Relaxed structures: SrPd2As2

Films of SrPd2As2 with (100) faces were cut to different thicknesses. Each has the bulk's composition, and bare surfaces. Indices refer to the conventional cell of the ordered crystal (P4/nmm). The in-plane lattice was held at the bulk's, and all atoms relaxed.

The (100) surface of SrPd2As2 (P4/nmm), 4.5 Å film, relaxed in PBE (GPAW):
10
Lattice="4.4874 0 0 0 10.1661 0 0 0 15.2419" pbc="T T F"
As 2.244 5.153 6.191
Sr 0 2.719 6.519
As 0 8.765 6.531
Pd 0 6.151 6.773
Pd 2.244 9.882 6.866
Pd 0 0.284 8.376
Pd 2.244 4.015 8.468
As 2.244 1.401 8.711
Sr 2.244 7.447 8.723
As 0 5.013 9.051

The (100) surface of SrPd2As2 (P4/nmm), 6.7 Å film, relaxed in PBE (GPAW):
15
Lattice="4.4874 0 0 0 10.1661 0 0 0 17.4838" pbc="T T F"
As 2.244 5.004 6.298
Sr 0 2.641 6.522
Pd 0 6.272 6.49
As 0 8.886 6.536
Pd 2.244 10.019 6.846
Pd 0 0.044 8.742
As 2.244 1.44 8.742
Pd 2.244 4.042 8.742
As 0 5.144 8.742
Sr 2.244 7.488 8.742
Pd 2.244 10.019 10.638
As 0 8.886 10.947
Sr 0 2.641 10.962
Pd 0 6.272 10.994
As 2.244 5.004 11.186

The (100) surface of SrPd2As2 (P4/nmm), 9.0 Å film, relaxed in PBE (GPAW):
20
Lattice="4.4874 0 0 0 10.1661 0 0 0 19.7257" pbc="T T F"
As 2.244 5.073 6.282
As 0 8.887 6.483
Sr 0 2.572 6.562
Pd 0 6.303 6.583
Pd 2.244 10.036 6.863
Pd 2.244 3.912 8.588
Pd 0 0.021 8.686
Sr 2.244 7.561 8.712
As 2.244 1.366 8.842
As 0 5.094 8.751
As 0 8.8 10.884
Sr 0 2.605 11.014
As 2.244 5.072 10.975
Pd 2.244 10.145 11.04
Pd 0 6.254 11.137
Pd 0 0.13 12.863
Pd 2.244 3.863 13.143
As 2.244 1.279 13.242
Sr 2.244 7.594 13.164
As 0 5.093 13.443
